Relaxed structures: Ge2Si3

One point defect at a time was put into Ge2Si3: Ge vacancy (site 3 of 4); Ge vacancy (site 4 of 4). The perfect cell has 30 atoms. Its lattice was held, and the atoms relaxed.

Ge2Si3 (Cm), relaxed in r2SCAN (VASP):
{"group": "Cm", "cell": {"a": 6.766, "b": 3.906, "c": 16.094, "beta": 98.06}, "sites": [["Ge", "2a", 0.0503, 0, 0.1509], ["Ge", "2a", 0.1501, 0.5, 0.9499], ["Ge", "2a", 0.3491, 0.5, 0.5475], ["Ge", "2a", 0.4006, 0.5, 0.7016], ["Si", "2a", 0.1006, 0, 0.3019], ["Si", "2a", 0.2001, 0.5, 0.1004], ["Si", "2a", 0.2507, 0, 0.752], ["Si", "2a", 0.2999, 0, 0.8992], ["Si", "2a", 0.4498, 0, 0.3495], ["Si", "2a", 0.4989, 0, 0.4971]]}

Ge2Si3 (started in Cm), relaxed in PBEsol (GPAW) (doubtful: it relaxed to a cell whose proportions differ from the given one's by over 8%):
{"group": "R3m", "cell": {"a": 3.914, "c": 47.876}, "sites": [["Ge", "3a", 0, 0, 0.0995], ["Ge", "3a", 0, 0, 0.1509], ["Ge", "3a", 0, 0, 0.3501], ["Ge", "3a", 0, 0, 0.9496], ["Si", "3a", 0, 0, 0.2999], ["Si", "3a", 0, 0, 0.5011], ["Si", "3a", 0, 0, 0.5502], ["Si", "3a", 0, 0, 0.7003], ["Si", "3a", 0, 0, 0.7493], ["Si", "3a", 0, 0, 0.8993]]}

A neutral Ge vacancy (site 3 of 4) in Ge2Si3 (Cm), 30-atom cell, relaxed in r2SCAN (VASP):
29
Lattice="-5.8592 -3.3828 0 5.8592 -3.3828 0 1.9531 1.1276 15.9354" pbc="T T T"
Ge -0.016 -4.52 0.843
Ge -1.97 -1.136 0.843
Ge 1.927 -1.142 0.835
Si -3.904 -2.28 1.679
Si -0.044 -2.281 1.704
Si 3.885 -2.241 1.679
Si -3.782 -2.373 4.033
Si 3.866 -2.089 4.033
Si -0.138 -2.335 4.075
Ge 1.951 -3.416 4.743
Ge 5.83 -3.368 4.743
Ge -1.912 -3.359 7.013
Ge 1.977 -3.375 7.192
Ge 5.878 -3.366 7.192
Si 2.003 -1.099 7.924
Si 0.003 -4.483 7.952
Si -1.928 -1.139 7.952
Si -0.005 -4.493 10.329
Si -1.941 -1.141 10.329
Si 1.981 -1.111 10.312
Si 1.956 -5.63 11.093
Si 3.915 -2.256 11.093
Si 0.02 -2.244 11.098
Ge 1.946 -5.637 13.522
Ge 0.003 -2.254 13.537
Ge 3.904 -2.262 13.522
Si -1.965 -3.39 14.343
Si 1.956 -3.387 14.356
Si 5.857 -3.379 14.356

A neutral Ge vacancy (site 3 of 4) in Ge2Si3 (Cm), 30-atom cell, relaxed in PBEsol (GPAW) (doubtful: it relaxed to a cell whose proportions differ from the given one's by over 8%):
29
Lattice="-5.8713 -3.3898 0 5.8713 -3.3898 0 1.9571 1.1299 15.9588" pbc="T T T"
Ge 0.01 -4.526 0.88
Ge 3.914 -4.508 0.88
Ge 1.945 -1.137 0.868
Si -3.881 -2.281 1.749
Si 3.912 -2.22 1.749
Si -0.033 -2.279 1.753
Si -3.628 -2.435 4.127
Si -0.28 -2.422 4.137
Si 3.906 -1.925 4.127
Ge 1.96 -3.396 4.685
Ge 5.867 -3.384 4.685
Ge -1.953 -3.387 6.909
Ge 1.96 -3.391 7.156
Ge 5.872 -3.387 7.156
Si -0.027 -4.5 7.921
Si -1.953 -1.163 7.921
Si 1.987 -1.112 7.916
Si -0.023 -4.504 10.31
Si -1.955 -1.157 10.31
Si 1.976 -1.119 10.308
Si 1.946 -5.644 11.089
Si 0.011 -2.254 11.106
Si 3.913 -2.272 11.089
Ge 1.95 -5.646 13.531
Ge 3.913 -2.268 13.531
Ge 0.006 -2.256 13.564
Si -1.969 -3.397 14.384
Si 1.968 -3.397 14.403
Si 5.871 -3.377 14.403

A neutral Ge vacancy (site 4 of 4) in Ge2Si3 (Cm), 30-atom cell, relaxed in r2SCAN (VASP):
29
Lattice="-5.8592 -3.3828 0 5.8592 -3.3828 0 1.9531 1.1276 15.9354" pbc="T T T"
Si -1.952 -1.127 0.613
Ge 0 -4.509 0.694
Ge 1.954 -1.128 0.694
Si -3.863 -2.231 1.45
Si 3.908 -2.304 1.452
Si -0.042 -2.23 1.452
Si 3.909 -2.276 3.826
Si -3.888 -2.245 3.824
Si -0.016 -2.242 3.826
Ge -1.951 -3.391 4.64
Ge 1.947 -3.377 4.64
Ge 0.01 0.006 4.646
Ge -1.955 -3.389 7.12
Ge 1.947 -3.381 7.12
Ge 0.004 0.002 7.134
Si -1.96 -1.132 7.936
Si -0.001 -4.505 7.951
Si 1.958 -1.132 7.951
Si 0 -4.507 10.324
Si -1.958 -1.13 10.314
Si 1.956 -1.13 10.324
Si -3.925 -2.266 11.105
Si 3.926 -2.269 11.103
Si -0.002 -2.231 11.103
Ge -4.034 -2.329 13.542
Ge 4.035 -2.336 13.538
Ge -0.005 -2.103 13.538
Si -1.952 -3.387 14.243
Si 1.95 -3.379 14.243

A neutral Ge vacancy (site 4 of 4) in Ge2Si3 (Cm), 30-atom cell, relaxed in PBEsol (GPAW) (doubtful: it relaxed to a cell whose proportions differ from the given one's by over 8%):
29
Lattice="-5.8713 -3.3898 0 5.8713 -3.3898 0 1.9571 1.1299 15.9588" pbc="T T T"
Si -1.945 -1.123 0.458
Ge 0.005 -4.513 0.66
Ge 1.965 -1.129 0.66
Si 3.923 -2.326 1.413
Si -3.846 -2.22 1.403
Si -0.053 -2.219 1.413
Si 3.919 -2.29 3.793
Si -3.888 -2.245 3.787
Si -0.023 -2.241 3.793
Ge -1.955 -3.403 4.638
Ge 1.946 -3.382 4.638
Ge 0.017 0.01 4.653
Ge -1.958 -3.399 7.128
Ge 1.949 -3.386 7.128
Ge 0.006 0.004 7.155
Si -0.001 -4.51 7.997
Si -1.969 -1.137 7.976
Si 1.966 -1.136 7.997
Si -0.004 -4.512 10.379
Si -1.973 -1.139 10.365
Si 1.961 -1.137 10.379
Si -3.947 -2.279 11.174
Si 3.938 -2.282 11.165
Si -0.007 -2.229 11.165
Ge -4.155 -2.399 13.646
Ge 4.152 -2.413 13.629
Ge -0.014 -1.978 13.629
Si -1.956 -3.401 14.217
Si 1.948 -3.383 14.217
